Relaxed structures: BaThP2O8

One point defect at a time was put into BaThP2O8: O vacancy (site 1 of 4); O vacancy (site 2 of 4); Th vacancy. The perfect cell has 48 atoms. Its lattice was held, and the atoms relaxed.

BaThP2O8 (C2/c), relaxed in r2SCAN:
{"group": "C2/c", "cell": {"a": 12.752, "b": 5.455, "c": 9.557, "beta": 101.52}, "sites": [["Ba", "4c", 0.25, 0.25, 0], ["O", "8f", 0.0269, 0.1903, 0.9112], ["O", "8f", 0.1111, 0.4819, 0.1792], ["O", "8f", 0.1271, 0.2775, 0.4634], ["O", "8f", 0.1538, 0.0603, 0.7023], ["P", "8f", 0.0918, 0.2653, 0.6083], ["Th", "4e", 0, 0.1773, 0.25]]}

BaThP2O8 (C2/c), relaxed in r2SCAN+D4:
{"group": "C2/c", "cell": {"a": 12.714, "b": 5.438, "c": 9.497, "beta": 101.7}, "sites": [["Ba", "4c", 0.25, 0.25, 0], ["O", "8f", 0.0265, 0.1914, 0.9122], ["O", "8f", 0.1123, 0.4816, 0.1806], ["O", "8f", 0.1286, 0.2773, 0.4637], ["O", "8f", 0.1544, 0.0595, 0.7038], ["P", "8f", 0.0927, 0.2654, 0.609], ["Th", "4e", 0, 0.1778, 0.25]]}

A neutral O vacancy (site 1 of 4) in BaThP2O8 (C2/c), 48-atom cell, relaxed in r2SCAN:
47
Lattice="6.3761 2.7274 0.0068 -6.3761 8.1821 -0.0068 4.4573 -2.7274 9.369" pbc="T T T"
Ba 3.174 4.089 0.004
Ba -3.193 6.852 0.051
O -1.714 3.942 0.323
O -1.715 9.391 0.334
O -0.522 1.045 0.81
O -0.526 6.492 0.828
P 0.952 1.453 1.013
P 0.945 6.905 1.031
O 1.052 2.833 1.676
O 1.057 8.29 1.68
O 1.562 0.339 1.897
O 1.523 5.81 1.963
Th 5.869 1.755 2.345
Th -0.523 4.472 2.314
O 3.825 3.045 2.807
O -2.494 5.752 2.815
O 4.317 5.54 2.995
O -1.949 8.246 3.006
P 4.442 4.168 3.675
P -1.725 6.841 3.698
O 5.921 3.77 3.847
O 7.109 1.218 4.341
O 0.716 4.05 4.32
Ba 2.265 1.26 4.674
Ba 2.29 6.848 4.685
O 3.729 4.255 5.037
O -2.589 6.958 5.028
O 4.903 1.7 5.518
O -1.474 4.438 5.507
P 6.374 1.273 5.696
P 0.007 4.036 5.688
O 6.481 -0.121 6.329
O 0.119 2.637 6.309
O 6.989 2.376 6.592
O 0.601 5.14 6.593
Th 4.944 3.702 7.026
Th -1.465 6.429 7.036
O 2.884 2.42 7.465
O 2.871 7.845 7.47
O 3.352 -0.083 7.666
O 3.384 5.351 7.688
P 3.477 1.291 8.338
P 3.484 6.729 8.353
O 4.956 1.682 8.536
O 4.957 7.137 8.548
O 6.15 -1.202 9.033
O 6.15 4.214 9.053

A neutral O vacancy (site 1 of 4) in BaThP2O8 (C2/c), 48-atom cell, relaxed in PBEsol:
47
Lattice="6.3037 2.7158 0.0231 -6.3037 8.1475 -0.0231 4.4307 -2.7158 9.3816" pbc="T T T"
Ba -3.157 6.827 0.041
O -1.704 3.919 0.344
O -1.706 9.347 0.355
O -0.539 1.033 0.813
O -0.544 6.458 0.839
P 0.944 1.447 1.001
P 0.937 6.879 1.023
O 1.05 2.838 1.66
O 1.056 8.275 1.665
O 1.565 0.329 1.886
O 1.524 5.782 1.959
Th -0.512 4.461 2.311
Th 5.806 1.758 2.36
O 3.773 3.023 2.835
O -2.473 5.719 2.829
O 4.273 5.531 3.022
O -1.919 8.224 3.021
P 4.402 4.151 3.702
P -1.687 6.809 3.712
O 5.889 3.746 3.859
O 7.051 1.209 4.333
O 0.728 4.045 4.295
Ba 2.258 1.228 4.676
Ba 2.278 6.82 4.685
O -2.563 6.934 5.045
O 3.693 4.247 5.074
O 4.837 1.698 5.534
O -1.468 4.427 5.507
P 6.316 1.264 5.696
P 0.023 4.02 5.673
O 6.43 -0.14 6.324
O 0.141 2.609 6.284
O 6.941 2.371 6.595
O 0.625 5.126 6.584
Th 4.908 3.678 7.038
Th -1.431 6.392 7.03
O 2.857 2.42 7.49
O 2.842 7.819 7.493
O 3.329 -0.097 7.692
O 3.361 5.31 7.717
P 3.46 1.286 8.361
P 3.465 6.699 8.377
O 4.947 1.684 8.548
O 4.947 7.115 8.558
O 6.112 -1.193 9.023
O 6.109 4.199 9.046
Ba 7.569 1.356 9.392

A neutral O vacancy (site 1 of 4) in BaThP2O8 (C2/c), 48-atom cell, relaxed in r2SCAN+D4:
47
Lattice="6.357 2.7189 -0.001 -6.357 8.1568 0.001 4.4326 -2.7189 9.2989" pbc="T T T"
Ba 3.164 4.081 0.007
Ba -3.183 6.826 0.054
O -1.726 3.931 0.322
O -1.729 9.364 0.332
O -0.513 1.05 0.794
O -0.519 6.476 0.814
P 0.961 1.451 1.01
P 0.952 6.882 1.03
O 1.06 2.827 1.678
O 1.063 8.264 1.681
O 1.562 0.335 1.895
O 1.52 5.786 1.962
Th 5.851 1.75 2.32
Th -0.525 4.455 2.303
O 3.805 3.031 2.769
O -2.498 5.733 2.783
O 4.286 5.523 2.954
O -1.953 8.222 2.976
P 4.413 4.156 3.639
P -1.731 6.819 3.668
O 5.893 3.768 3.819
O 7.099 1.217 4.305
O 0.732 4.034 4.295
Ba 2.251 1.263 4.639
Ba 2.271 6.828 4.647
O 3.695 4.241 4.996
O -2.599 6.935 4.993
O 4.886 1.692 5.465
O -1.468 4.42 5.456
P 6.356 1.269 5.653
P 0.012 4.023 5.656
O 6.46 -0.125 6.284
O 0.121 2.627 6.281
O 6.963 2.371 6.553
O 0.595 5.128 6.564
Th 4.92 3.692 6.973
Th -1.471 6.411 6.993
O 2.86 2.416 7.398
O 2.847 7.823 7.401
O 3.319 -0.083 7.597
O 3.35 5.331 7.619
P 3.446 1.286 8.271
P 3.45 6.706 8.286
O 4.925 1.67 8.479
O 4.924 7.107 8.492
O 6.14 -1.197 8.965
O 6.139 4.199 8.987

A neutral O vacancy (site 2 of 4) in BaThP2O8 (C2/c), 48-atom cell, relaxed in r2SCAN:
47
Lattice="6.3761 2.7274 0.0068 -6.3761 8.1821 -0.0068 4.4573 -2.7274 9.369" pbc="T T T"
Ba 3.202 4.133 0.047
O -1.714 3.944 0.346
O -1.651 9.404 0.343
O -0.515 1.052 0.828
O -0.511 6.5 0.861
P 0.962 1.454 0.989
P 0.967 6.913 1.009
O 1.091 2.828 1.664
O 1.091 8.295 1.664
O 1.585 0.329 1.849
O 1.587 5.801 1.897
Th -0.46 4.488 2.326
Th 5.92 1.753 2.401
O 3.867 3.056 2.8
O -2.517 5.773 2.785
O 4.363 5.552 2.995
O -2.039 8.273 2.989
P 4.467 4.179 3.677
P -1.921 6.902 3.66
O 5.942 3.774 3.886
O -0.45 6.502 3.882
O 0.734 3.968 4.335
O 7.034 1.108 4.392
Ba 2.262 6.819 4.593
Ba 2.236 1.336 4.745
O 3.727 4.267 5.023
O -2.671 6.968 5.01
O 4.853 1.684 5.536
O -1.478 4.434 5.506
P 0.005 4.045 5.691
P 6.307 1.082 5.806
O 0.136 2.681 6.379
O 0.593 5.205 6.545
O 6.948 2.309 6.617
Th 4.984 3.654 6.984
Th -1.484 6.427 7.005
O 2.886 2.415 7.488
O 2.875 7.851 7.458
O 3.374 -0.084 7.688
O 3.415 5.352 7.692
P 3.509 6.734 8.343
P 3.485 1.294 8.366
O 4.98 7.187 8.488
O 4.957 1.687 8.578
O 6.123 -1.184 8.979
O 6.141 4.236 9.018
Ba 1.284 4.107 9.34

A neutral O vacancy (site 2 of 4) in BaThP2O8 (C2/c), 48-atom cell, relaxed in PBEsol:
47
Lattice="6.3037 2.7158 0.0231 -6.3037 8.1475 -0.0231 4.4307 -2.7158 9.3816" pbc="T T T"
Ba 3.165 4.116 0.049
O -1.7 3.92 0.368
O -1.64 9.359 0.364
O -0.533 1.039 0.829
O -0.526 6.465 0.864
P 0.952 1.448 0.973
P 0.96 6.884 0.998
O 1.088 2.832 1.646
O 1.091 8.276 1.65
O 1.586 0.317 1.832
O 1.589 5.769 1.891
Th -0.448 4.477 2.326
Th 5.861 1.756 2.416
O 3.816 3.034 2.826
O -2.494 5.74 2.795
O 4.318 5.545 3.022
O -2.015 8.255 3
P 4.428 4.161 3.703
P -1.889 6.876 3.669
O 5.912 3.751 3.896
O -0.409 6.468 3.881
O 0.748 3.947 4.313
O 6.968 1.093 4.389
Ba 2.247 6.789 4.585
Ba 2.227 1.326 4.768
O -2.638 6.948 5.029
O 3.691 4.258 5.059
O -1.472 4.422 5.506
O 4.786 1.686 5.555
P 0.019 4.028 5.678
P 6.246 1.068 5.815
O 0.156 2.655 6.365
O 0.615 5.195 6.53
O 6.9 2.305 6.62
Th 4.947 3.63 6.998
Th -1.453 6.389 7.001
O 2.857 2.415 7.513
O 2.847 7.826 7.482
O 3.349 -0.098 7.711
O 3.389 5.311 7.719
P 3.468 1.288 8.389
P 3.49 6.702 8.367
O 4.969 7.16 8.497
O 4.95 1.687 8.585
O 6.082 -1.173 8.965
O 6.108 4.22 9.012
Ba 1.294 4.09 9.343

A neutral O vacancy (site 2 of 4) in BaThP2O8 (C2/c), 48-atom cell, relaxed in r2SCAN+D4:
47
Lattice="6.357 2.7189 -0.001 -6.357 8.1568 0.001 4.4326 -2.7189 9.2989" pbc="T T T"
Ba 3.194 4.118 0.042
O -1.73 3.935 0.344
O -1.66 9.379 0.338
O -0.508 1.057 0.819
O -0.506 6.488 0.85
P 0.969 1.451 0.988
P 0.972 6.893 1.005
O 1.1 2.821 1.669
O 1.098 8.274 1.659
O 1.584 0.324 1.849
O 1.584 5.781 1.896
Th -0.461 4.472 2.309
Th 5.9 1.744 2.379
O 3.848 3.041 2.763
O -2.517 5.751 2.751
O 4.338 5.535 2.958
O -2.048 8.249 2.958
P 4.438 4.165 3.642
P -1.933 6.881 3.631
O 5.913 3.765 3.868
O -0.462 6.488 3.87
O 0.744 3.955 4.306
O 7.022 1.096 4.359
Ba 2.25 6.799 4.569
Ba 2.223 1.337 4.7
O 3.69 4.25 4.982
O -2.693 6.944 4.973
O 4.835 1.666 5.486
O -1.472 4.415 5.463
P 0.01 4.033 5.658
P 6.289 1.068 5.767
O 0.14 2.672 6.35
O 0.592 5.194 6.51
O 6.924 2.293 6.581
Th 4.964 3.643 6.927
Th -1.484 6.416 6.952
O 2.865 2.413 7.419
O 2.851 7.831 7.385
O 3.344 -0.085 7.621
O 3.392 5.335 7.622
P 3.453 1.29 8.3
P 3.481 6.716 8.273
O 4.951 7.168 8.428
O 4.925 1.676 8.527
O 6.11 -1.177 8.912
O 6.127 4.222 8.948
Ba 1.27 4.095 9.272

A neutral Th vacancy in BaThP2O8 (C2/c), 48-atom cell, spin-polarized, relaxed in r2SCAN:
47
Lattice="6.3761 2.7274 0.0068 -6.3761 8.1821 -0.0068 4.4573 -2.7274 9.369" pbc="T T T"
O -1.74 3.892 0.341
O -1.653 9.374 0.338
O -0.535 6.426 0.798
O -0.479 0.975 0.85
P 0.993 1.42 1.03
P 0.933 6.867 1.014
O 1.01 8.265 1.645
O 0.998 2.829 1.679
O 1.515 5.782 1.944
O 1.536 0.351 2.048
Th -0.5 4.451 2.336
Th 5.925 1.802 2.385
O -2.555 5.852 2.668
O 3.832 3.065 2.796
O -2.062 8.336 3.008
O 4.298 5.573 3.08
P -1.974 6.93 3.602
P 4.408 4.175 3.701
O 5.883 3.787 3.923
O -0.521 6.548 3.877
O 0.791 3.928 4.313
O 7.213 1.301 4.368
Ba 2.234 1.382 4.653
O -2.86 6.878 4.883
Ba 2.174 6.867 4.865
O 3.67 4.184 5.058
O -1.444 4.344 5.329
O 5.044 1.615 5.588
P 0.023 4.005 5.648
P 6.555 1.321 5.778
O 0.098 2.637 6.332
O 6.906 0.072 6.535
O 0.598 5.109 6.526
O 7.047 2.587 6.566
Th 4.953 3.697 7.006
O 3.155 0.028 7.498
O 2.82 2.52 7.542
O 3.048 7.858 7.496
O 3.366 5.358 7.652
P 3.368 1.325 8.34
P 3.556 6.707 8.366
O 4.884 1.547 8.459
O 5.036 6.985 8.605
O 6.115 4.165 9.022
O 6.336 -1.303 9.185
Ba 7.656 1.101 9.189
Ba 1.221 4.309 9.339

A neutral Th vacancy in BaThP2O8 (C2/c), 48-atom cell, spin-polarized, relaxed in PBEsol:
47
Lattice="6.3037 2.7158 0.0231 -6.3037 8.1475 -0.0231 4.4307 -2.7158 9.3816" pbc="T T T"
O -1.855 9.385 0.349
O -1.664 3.895 0.413
O -0.457 6.439 0.714
O -0.468 1.052 0.816
P 1.018 1.443 1.022
P 1.018 6.825 1.014
O 1.083 2.851 1.644
O 1.112 8.188 1.734
O 1.557 5.686 1.911
O 1.581 0.346 1.986
Th 5.883 1.756 2.298
Th -0.463 4.45 2.387
O -2.446 5.851 2.577
O 3.819 3.002 2.817
O -1.968 8.327 3.029
O 4.284 5.513 3.081
P -1.919 6.895 3.608
P 4.426 4.109 3.717
O 5.916 3.714 3.843
O -0.438 6.499 3.837
O 0.884 3.844 4.309
O 6.995 1.233 4.35
Ba 2.256 1.291 4.74
O -2.838 6.826 4.834
Ba 2.177 6.89 4.988
O 3.733 4.141 5.102
O -1.402 4.32 5.101
P 0.029 3.988 5.6
O 4.854 1.617 5.66
P 6.371 1.327 5.769
O 0.015 2.633 6.343
O 6.904 2.606 6.512
O 0.579 5.087 6.503
O 6.744 0.095 6.577
Th 4.85 3.708 7.139
O 2.983 7.872 7.526
O 3.038 0.03 7.564
O 2.782 2.536 7.615
O 3.3 5.385 7.681
P 3.353 1.292 8.37
P 3.45 6.74 8.43
O 4.881 1.58 8.47
O 6.216 4.182 9.049
O 4.883 6.91 8.952
O 6.297 -1.313 9.124
Ba 7.612 1.209 9.137
Ba 1.207 4.186 9.277

A neutral Th vacancy in BaThP2O8 (C2/c), 48-atom cell, spin-polarized, relaxed in r2SCAN+D4:
47
Lattice="6.357 2.7189 -0.001 -6.357 8.1568 0.001 4.4326 -2.7189 9.2989" pbc="T T T"
O -1.748 3.876 0.333
O -1.666 9.348 0.336
O -0.488 0.978 0.844
O -0.525 6.408 0.778
P 0.986 1.414 1.016
P 0.942 6.843 1.012
O 1.001 2.819 1.672
O 1.016 8.234 1.654
O 1.514 5.752 1.94
O 1.531 0.342 2.029
Th -0.506 4.434 2.323
Th 5.904 1.789 2.365
O -2.555 5.825 2.652
O 3.812 3.045 2.763
O 4.265 5.552 3.033
O -2.078 8.309 2.982
P -1.979 6.908 3.581
P 4.381 4.161 3.664
O 5.858 3.784 3.894
O -0.523 6.54 3.853
O 7.215 1.303 4.336
O 0.798 3.922 4.29
Ba 2.223 1.387 4.622
Ba 2.164 6.839 4.817
O -2.853 6.857 4.87
O 3.641 4.17 5.017
O -1.447 4.329 5.274
O 5.035 1.609 5.53
P 0.015 4.002 5.615
P 6.543 1.316 5.739
O 0.092 2.638 6.307
O 6.882 0.063 6.494
O 7.028 2.579 6.534
O 0.581 5.11 6.493
Th 4.928 3.69 6.958
O 3.146 0.014 7.429
O 3.028 7.852 7.432
O 2.8 2.506 7.465
O 3.331 5.349 7.577
P 3.345 1.314 8.267
P 3.526 6.693 8.298
O 4.859 1.539 8.397
O 5.003 6.958 8.55
O 6.11 4.157 8.959
O 6.298 -1.3 9.097
Ba 7.621 1.108 9.14
Ba 1.202 4.287 9.269
